Relaxed structures: Sn2Ge2SSe7

In Sn2Ge2SSe7, one Ge atom in 4 (next to 2 S and 4 Se) was replaced by B, Al or Ga. All runs used one cell of 24 atoms, in which the atoms and the lattice relaxed.

Sn2Ge2SSe7 (Pm), relaxed in rVV10 (our DFT code):
{"group": "Pm", "cell": {"a": 6.612, "b": 3.816, "c": 11.824, "beta": 90.47}, "sites": [["Ge", "1a", 0.4982, 0, 0.5039], ["Ge", "1a", 0.4989, 0, 0.9978], ["S", "1b", 0.3453, 0.5, 0.6222], ["Se", "1a", 0.177, 0, 0.8607], ["Se", "1a", 0.1786, 0, 0.3706], ["Se", "1a", 0.823, 0, 0.6416], ["Se", "1a", 0.8234, 0, 0.1315], ["Se", "1b", 0.3432, 0.5, 0.1277], ["Se", "1b", 0.6505, 0.5, 0.8667], ["Se", "1b", 0.6582, 0.5, 0.3754], ["Sn", "1b", 0.0049, 0.5, 0.5067], ["Sn", "1b", 0.9988, 0.5, 0.9952]]}

Sn2Ge2SSe7 (Pm), relaxed in vdW-DF2 (VASP):
{"group": "Pm", "cell": {"a": 6.795, "b": 3.929, "c": 12.343, "beta": 90.52}, "sites": [["Ge", "1a", 0.4979, 0, 0.5032], ["Ge", "1a", 0.4987, 0, 0.9972], ["S", "1b", 0.3436, 0.5, 0.6194], ["Se", "1a", 0.1748, 0, 0.8647], ["Se", "1a", 0.177, 0, 0.3748], ["Se", "1a", 0.8243, 0, 0.1275], ["Se", "1a", 0.8246, 0, 0.6379], ["Se", "1b", 0.3421, 0.5, 0.1245], ["Se", "1b", 0.6524, 0.5, 0.8693], ["Se", "1b", 0.6602, 0.5, 0.3784], ["Sn", "1b", 0.0058, 0.5, 0.5076], ["Sn", "1b", 0.9987, 0.5, 0.9956]]}

Sn2Ge2SSe7 (Pm), relaxed in HSE06+D3(BJ) (our DFT code):
{"group": "Pm", "cell": {"a": 6.334, "b": 3.64, "c": 11.807, "beta": 90.54}, "sites": [["Ge", "1a", 0.4983, 0, 0.9991], ["Ge", "1a", 0.4993, 0, 0.503], ["S", "1b", 0.3481, 0.5, 0.6179], ["Se", "1a", 0.1791, 0, 0.8659], ["Se", "1a", 0.1805, 0, 0.3723], ["Se", "1a", 0.8209, 0, 0.6359], ["Se", "1a", 0.821, 0, 0.1298], ["Se", "1b", 0.3445, 0.5, 0.1255], ["Se", "1b", 0.6496, 0.5, 0.8718], ["Se", "1b", 0.656, 0.5, 0.3773], ["Sn", "1b", 0.004, 0.5, 0.5047], ["Sn", "1b", 0.9987, 0.5, 0.9971]]}

Sn2Ge2SSe7 (Pm), relaxed in LDA (CP2K):
{"group": "Pm", "cell": {"a": 6.374, "b": 3.676, "c": 11.592, "beta": 90.54}, "sites": [["Ge", "1a", 0.4984, 0, 0.9969], ["Ge", "1a", 0.499, 0, 0.5054], ["S", "1b", 0.3479, 0.5, 0.623], ["Se", "1a", 0.1779, 0, 0.8611], ["Se", "1a", 0.1801, 0, 0.3724], ["Se", "1a", 0.8217, 0, 0.1295], ["Se", "1a", 0.8233, 0, 0.641], ["Se", "1b", 0.3444, 0.5, 0.1257], ["Se", "1b", 0.6488, 0.5, 0.8667], ["Se", "1b", 0.6558, 0.5, 0.3771], ["Sn", "1b", 0.0044, 0.5, 0.5068], ["Sn", "1b", 0.9984, 0.5, 0.9944]]}

B substituting for Ge (next to 2 S and 4 Se) in Sn2Ge2SSe7 (Pm), 1 in 4, relaxed in rVV10 (our DFT code) (doubtful: the result may have an error that comes from the set-up or the analysis):
24
Lattice="-6.6745 3.914 0.2243 6.6745 3.914 -0.2243 0.4096 -3.914 -11.7358" pbc="T T T"
Sn 0.426 -1.959 -11.565
Ge -2.95 0 -11.57
Sn 0.426 1.959 -11.565
Se 2.886 -1.793 -10.302
Se 2.886 1.793 -10.302
Se -0.623 0 -9.991
Se -0.519 3.914 -9.6
Se 1.188 3.914 -7.899
S 4.67 2.316 -7.604
Se 1.728 0 -7.355
S -2.005 1.598 -7.38
B -1.912 0 -6.545
Sn 6.842 1.934 -6.181
Sn 0.168 1.98 -5.956
Ge 3.043 0 -5.246
Se -1.222 0 -4.625
Se -1.213 3.914 -4.411
Se 2.285 2.084 -4.248
Se -4.39 1.83 -4.024
Se 0.863 3.914 -1.687
Se 4.376 2.068 -1.628
Se -2.298 1.846 -1.404
Se -5.66 3.914 -1.261
Ge 3.004 3.914 -0.441

B substituting for Ge (next to 2 S and 4 Se) in Sn2Ge2SSe7 (Pm), 1 in 4, relaxed in vdW-DF2 (VASP) (doubtful: the result may have an error that comes from the set-up or the analysis):
24
Lattice="-6.8919 4.0515 0.2729 6.8919 4.0515 -0.2729 0.4934 -4.0515 -12.1867" pbc="T T T"
Sn 0.5 -2.021 -11.998
Ge -3.004 0 -11.997
Sn 0.5 2.021 -11.998
Se 3.027 -1.834 -10.746
Se 3.027 1.834 -10.746
Se -0.576 0 -10.408
Se -0.428 4.051 -9.947
Se 1.253 4.051 -8.19
S 4.924 2.446 -7.952
S -1.968 1.606 -7.679
Se 1.86 0 -7.567
B -1.883 0 -6.861
Sn 7.103 2.004 -6.452
Sn 0.211 2.048 -6.179
Ge 3.165 0 -5.415
Se -1.232 0 -4.9
Se -1.231 4.051 -4.619
Se 2.379 2.121 -4.411
Se -4.513 1.93 -4.138
Se 4.5 2.177 -1.683
Se 0.894 4.051 -1.705
Se -2.392 1.874 -1.41
Se -5.896 4.051 -1.224
Ge 3.087 4.051 -0.473

B substituting for Ge (next to 2 S and 4 Se) in Sn2Ge2SSe7 (Pm), 1 in 4, relaxed in r2SCAN+D3(BJ) (our DFT code) (doubtful: the result may have an error that comes from the set-up or the analysis):
24
Lattice="-6.485 3.8192 0.2357 6.485 3.8192 -0.2357 0.4118 -3.8192 -11.9237" pbc="T T T"
Sn 0.443 -1.909 -11.724
Ge -2.825 0 -11.706
Sn 0.443 1.909 -11.724
Se 2.828 -1.756 -10.499
Se 2.828 1.756 -10.499
Se -0.594 0 -10.201
Se -0.429 3.819 -9.775
Se 1.143 3.819 -7.992
S 4.549 2.233 -7.734
S -1.936 1.586 -7.499
Se 1.679 0 -7.429
B -1.865 0 -6.664
Sn 6.633 1.884 -6.342
Sn 0.148 1.935 -6.106
Ge 2.927 0 -5.364
Se -1.167 0 -4.77
Se -1.189 3.819 -4.584
Se 2.189 2.043 -4.433
Se -4.296 1.777 -4.197
Se 0.857 3.819 -1.605
Se -2.236 1.809 -1.308
Se -2.236 5.83 -1.308
Se -5.472 3.819 -1.172
Ge 2.932 3.819 -0.375

B substituting for Ge (next to 2 S and 4 Se) in Sn2Ge2SSe7 (Pm), 1 in 4, relaxed in HSE06+D3(BJ) (our DFT code) (doubtful: the result may have an error that comes from the set-up or the analysis):
24
Lattice="-6.3841 3.7555 0.2225 6.3841 3.7555 -0.2225 0.3925 -3.7555 -11.6241" pbc="T T T"
Ge -2.791 0 -11.45
Sn 0.418 -1.881 -11.44
Sn 0.418 1.881 -11.44
Se 2.753 -1.734 -10.21
Se 2.753 1.734 -10.21
Se -0.614 0 -9.931
Se -0.482 3.756 -9.531
Se 1.13 3.756 -7.809
S 4.448 2.175 -7.518
Se 1.651 0 -7.275
S -1.936 1.581 -7.295
B -1.875 0 -6.457
Sn 6.535 1.852 -6.162
Sn 0.151 1.903 -5.939
Ge 2.905 0 -5.228
Se -1.155 0 -4.583
Se -1.15 3.756 -4.408
Se 2.167 2.028 -4.287
Se -4.218 1.728 -4.065
Se 0.834 3.756 -1.607
Se -2.174 1.775 -1.341
Se -2.174 5.736 -1.341
Se -5.388 3.756 -1.204
Ge 2.895 3.756 -0.38

B substituting for Ge (next to 2 S and 4 Se) in Sn2Ge2SSe7 (Pm), 1 in 4, relaxed in LDA (CP2K) (doubtful: the result may have an error that comes from the set-up or the analysis):
24
Lattice="-6.4292 3.7835 0.1955 6.4292 3.7835 -0.1955 0.3565 -3.7835 -11.3614" pbc="T T T"
Sn 0.371 -1.895 -11.194
Ge -2.876 0 -11.185
Sn 0.371 1.895 -11.194
Se 2.731 -1.781 -9.931
Se 2.731 1.781 -9.931
Se -0.658 0 -9.661
Se -0.575 3.784 -9.321
Se 1.135 3.784 -7.644
S 4.454 2.201 -7.364
Se 1.622 0 -7.164
S -1.975 1.583 -7.168
B -1.909 0 -6.335
Sn 6.577 1.874 -5.979
Sn 0.147 1.909 -5.784
Ge 2.949 0 -5.128
Se -1.196 0 -4.462
Se -1.146 3.784 -4.265
Se 2.21 2.02 -4.139
Se -4.219 1.763 -3.944
Se 0.851 3.784 -1.622
Se -2.226 1.826 -1.343
Se -2.226 5.741 -1.343
Se -5.421 3.784 -1.238
Ge 2.914 3.784 -0.361

Al substituting for Ge (next to 2 S and 4 Se) in Sn2Ge2SSe7 (Pm), 1 in 4, relaxed in rVV10 (our DFT code):
24
Lattice="-6.6654 3.8261 0.1128 6.6654 3.8261 -0.1128 0.2017 -3.8261 -11.4691" pbc="T T T"
Ge 3.528 0 -11.514
Sn 0.204 -1.919 -11.437
Ge -3.166 0 -11.391
Sn 0.204 1.919 -11.437
Se 5.667 0 -9.954
Se 2.506 -1.912 -9.942
Se 2.506 1.912 -9.942
Se -0.976 0 -9.826
Se 1.282 0 -7.4
Se 1.278 3.826 -7.357
S 4.462 1.942 -7.191
S -2.203 1.884 -7.078
Sn 0.066 -1.908 -5.787
Al -3.141 0 -5.767
Sn 0.066 1.908 -5.787
Ge -3.211 3.826 -5.679
Se 2.416 1.962 -4.354
Se -1.063 0 -4.187
Se -4.249 1.864 -4.241
Se -1.081 3.826 -4.161
Se 1.166 3.826 -1.595
Se -2.311 1.913 -1.481
Se -5.477 3.826 -1.466
Se -2.311 5.739 -1.481

Al substituting for Ge (next to 2 S and 4 Se) in Sn2Ge2SSe7 (Pm), 1 in 4, relaxed in vdW-DF2 (VASP):
24
Lattice="-6.8495 3.9471 0.1848 6.8495 3.9471 -0.1848 0.3238 -3.9471 -11.899" pbc="T T T"
Ge 3.75 0 -11.976
Sn 0.332 -1.978 -11.857
Sn 0.332 1.978 -11.857
Ge -3.152 0 -11.758
Se 2.686 -1.977 -10.351
Se 5.963 0 -10.407
Se 2.686 1.977 -10.351
Se -0.842 0 -10.204
Se 1.377 0 -7.665
Se 1.334 3.947 -7.613
S 4.645 2.072 -7.487
S -2.204 1.875 -7.302
Sn 0.102 -1.965 -6.029
Al -3.106 0 -5.985
Ge 3.555 0 -5.987
Sn 0.102 1.965 -6.029
Se 2.541 2.054 -4.59
Se -1.008 0 -4.377
Se -4.309 1.893 -4.406
Se -1.058 3.947 -4.367
Se 1.179 3.947 -1.623
Se -2.37 1.977 -1.473
Se -2.37 5.917 -1.473
Se -5.634 3.947 -1.417

Al substituting for Ge (next to 2 S and 4 Se) in Sn2Ge2SSe7 (Pm), 1 in 4, relaxed in r2SCAN+D3(BJ) (our DFT code) (doubtful: it relaxed to a cell whose proportions differ from the given one's by over 8%):
24
Lattice="-6.3983 3.6592 0.0358 6.3983 3.6592 -0.0358 0.0473 -3.6592 -12.2859" pbc="T T T"
Sn 0.047 -1.833 -12.251
Ge -3.154 0 -12.254
Ge 3.254 0 -12.287
Sn 0.047 1.833 -12.251
Se 2.274 -1.831 -10.756
Se 2.274 1.831 -10.756
Se -1.11 0 -10.68
Se 5.281 0 -10.719
Se 1.175 0 -7.781
Se 1.161 3.659 -7.761
S 4.218 1.807 -7.563
S -2.18 1.852 -7.527
Al -3.137 0 -6.229
Ge 3.25 0 -6.217
Sn 0.004 1.833 -6.182
Sn 6.402 1.826 -6.218
Se -4.163 1.825 -4.67
Se 2.235 1.834 -4.706
Se -1.144 0 -4.609
Se -1.147 3.659 -4.574
Se 1.147 3.659 -1.55
Se -2.212 1.831 -1.491
Se -5.251 3.659 -1.516
Se -2.212 5.488 -1.491

Al substituting for Ge (next to 2 S and 4 Se) in Sn2Ge2SSe7 (Pm), 1 in 4, relaxed in LDA (CP2K):
24
Lattice="-6.4433 3.7011 0.0657 6.4433 3.7011 -0.0657 0.1199 -3.7011 -11.1158" pbc="T T T"
Sn 0.121 -1.858 -11.072
Ge -3.124 0 -11.061
Ge 3.34 0 -11.12
Sn 0.121 1.858 -11.072
Se 2.352 -1.852 -9.606
Se 5.397 0 -9.593
Se 2.352 1.852 -9.606
Se -1.037 0 -9.519
Se 1.206 0 -7.18
Se 1.201 3.701 -7.149
S 4.276 1.844 -6.972
S -2.167 1.857 -6.906
Sn 0.035 -1.849 -5.612
Al -3.103 0 -5.609
Sn 0.035 1.849 -5.612
Ge -3.136 3.701 -5.559
Se 2.294 1.87 -4.198
Se -1.075 0 -4.069
Se -4.149 1.831 -4.132
Se -1.089 3.701 -4.04
Se -5.293 3.701 -1.454
Se 1.143 3.701 -1.524
Se -2.232 1.851 -1.445
Se -2.232 5.551 -1.445

Ga substituting for Ge (next to 2 S and 4 Se) in Sn2Ge2SSe7 (Pm), 1 in 4, relaxed in rVV10 (our DFT code):
24
Lattice="-6.682 3.842 0.1363 6.682 3.842 -0.1363 0.2406 -3.842 -11.4291" pbc="T T T"
Ge 3.567 0 -11.467
Sn 0.244 -1.925 -11.392
Sn 0.244 1.925 -11.392
Ge -3.131 0 -11.344
Se 2.546 -1.923 -9.907
Se 5.735 0 -9.919
Se 2.546 1.923 -9.907
Se -0.954 0 -9.784
Se 1.281 0 -7.396
Se 1.272 3.842 -7.362
S 4.505 1.89 -7.212
S -2.177 1.952 -7.076
Sn 0.085 -1.92 -5.775
Sn 0.085 1.92 -5.775
Ga -3.153 0 -5.699
Ge -3.17 3.842 -5.681
Se 2.43 1.919 -4.333
Se -1.024 0 -4.165
Se -4.252 1.923 -4.196
Se -1.052 3.842 -4.133
Se 1.184 3.842 -1.584
Se -2.314 1.912 -1.464
Se -2.314 5.772 -1.464
Se -5.496 3.842 -1.446

Ga substituting for Ge (next to 2 S and 4 Se) in Sn2Ge2SSe7 (Pm), 1 in 4, relaxed in vdW-DF2 (VASP):
24
Lattice="-6.8851 3.966 0.2556 6.8851 3.966 -0.2556 0.4436 -3.966 -11.8486" pbc="T T T"
Ge 3.861 0 -11.917
Sn 0.453 -1.986 -11.779
Sn 0.453 1.986 -11.779
Ge -3.047 0 -11.655
Se 6.136 0 -10.364
Se 2.8 -1.983 -10.295
Se 2.8 1.983 -10.295
Se -0.747 0 -10.097
Se 1.355 0 -7.715
Se 1.348 3.966 -7.666
S 4.735 1.974 -7.558
S -2.15 1.992 -7.303
Sn 0.171 -1.984 -6.034
Sn 0.171 1.984 -6.034
Ge -3.137 3.966 -5.873
Ga -3.117 0 -5.831
Se 2.607 1.991 -4.606
Se -0.914 0 -4.366
Se -4.278 1.975 -4.351
Se -0.975 3.966 -4.348
Se 1.204 3.966 -1.591
Se -2.371 1.984 -1.419
Se -2.371 5.948 -1.419
Se -5.665 3.966 -1.33

Ga substituting for Ge (next to 2 S and 4 Se) in Sn2Ge2SSe7 (Pm), 1 in 4, relaxed in r2SCAN+D3(BJ) (our DFT code) (doubtful: it relaxed to a cell whose proportions differ from the given one's by over 8%):
24
Lattice="-6.4138 3.6615 0.0404 6.4138 3.6615 -0.0404 0.0491 -3.6615 -12.3072" pbc="T T T"
Sn 0.05 -1.833 -12.271
Ge -3.158 0 -12.269
Ge 3.263 0 -12.309
Sn 0.05 1.833 -12.271
Se 2.282 -1.831 -10.781
Se 2.282 1.831 -10.781
Se -1.11 0 -10.703
Se 5.302 0 -10.745
Se 1.169 0 -7.79
Se 1.156 3.662 -7.767
S 4.248 1.775 -7.598
S -2.166 1.887 -7.557
Ga -3.132 0 -6.275
Sn 0.011 -1.829 -6.185
Sn 0.011 1.829 -6.185
Ge -3.137 3.662 -6.207
Se 2.218 1.78 -4.691
Se -4.196 1.882 -4.65
Se -1.176 0 -4.616
Se -1.142 3.662 -4.585
Se -2.217 1.833 -1.483
Se -5.266 3.662 -1.51
Se 1.151 3.662 -1.548
Se -2.217 5.49 -1.483

Ga substituting for Ge (next to 2 S and 4 Se) in Sn2Ge2SSe7 (Pm), 1 in 4, relaxed in LDA (CP2K):
24
Lattice="-6.457 3.7109 0.081 6.457 3.7109 -0.081 0.1453 -3.7109 -11.0721" pbc="T T T"
Ge 3.365 0 -11.071
Sn 0.147 -1.861 -11.026
Ge -3.101 0 -11.015
Sn 0.147 1.861 -11.026
Se 2.381 -1.862 -9.568
Se 2.381 1.862 -9.568
Se -1.022 0 -9.477
Se 5.446 0 -9.549
Se 1.212 0 -7.167
Se 1.194 3.711 -7.142
S 4.308 1.815 -6.976
S -2.149 1.896 -6.895
Sn 0.047 -1.855 -5.592
Ga -3.104 0 -5.57
Sn 0.047 1.855 -5.592
Ge -3.122 3.711 -5.542
Se 2.304 1.845 -4.175
Se -4.153 1.866 -4.094
Se -1.047 0 -4.043
Se -1.072 3.711 -4.011
Se 1.152 3.711 -1.518
Se -2.236 1.847 -1.432
Se -5.309 3.711 -1.444
Se -2.236 5.575 -1.432
